Relaxed structures: CdTiO3

One point defect at a time was put into CdTiO3: Ti vacancy; Cd vacancy. The perfect cell has 40 atoms. Its lattice was held, and the atoms relaxed.

A neutral Ti vacancy in CdTiO3 (Imma), 40-atom cell, spin-polarized, relaxed in PBEsol (VASP):
{"group": "C2/m", "cell": {"a": 10.617, "b": 10.974, "c": 9.243, "beta": 125.05}, "sites": [["Cd", "4i", 0.1396, 0.5, 0.7697], ["Cd", "4i", 0.15, 0, 0.7559], ["Cd", "8j", 0.1198, 0.2853, 0.2318], ["O", "4i", 0.0549, 0, 0.2397], ["O", "4i", 0.0835, 0.5, 0.2859], ["O", "8j", 0.0684, 0.2506, 0.7468], ["O", "8j", 0.1496, 0.1238, 0.5529], ["O", "8j", 0.1508, 0.1286, 0.0622], ["O", "8j", 0.1595, 0.3761, 0.0486], ["O", "8j", 0.1609, 0.3732, 0.5682], ["Ti", "2a", 0, 0, 0], ["Ti", "4e", 0.25, 0.25, 0], ["Ti", "4h", 0, 0.2497, 0.5], ["Ti", "4i", 0.2358, 0, 0.4717]]}

A neutral Cd vacancy in CdTiO3 (Imma), 40-atom cell, spin-polarized, relaxed in PBEsol (VASP):
{"group": "Fmm2", "cell": {"a": 10.974, "b": 15.132, "c": 10.617}, "sites": [["Cd", "4a", 0, 0, 0.3818], ["Cd", "8b", 0.25, 0.25, 0.1333], ["Cd", "8c", 0, 0.248, 0.365], ["Cd", "8d", 0.2488, 0, 0.1154], ["O", "4a", 0, 0, 0.1771], ["O", "4a", 0, 0, 0.6708], ["O", "8b", 0.25, 0.25, 0.4275], ["O", "8c", 0, 0.2496, 0.0701], ["O", "8d", 0.2461, 0, 0.3207], ["O", "16e", 0.1234, 0.1534, 0.2528], ["O", "16e", 0.1242, 0.097, 0.4998], ["O", "16e", 0.1263, 0.1535, 0.749], ["O", "16e", 0.1321, 0.1013, 0.0068], ["Ti", "8c", 0, 0.1198, 0.6294], ["Ti", "8c", 0, 0.1241, 0.1158], ["Ti", "16e", 0.2487, 0.1238, 0.8745]]}
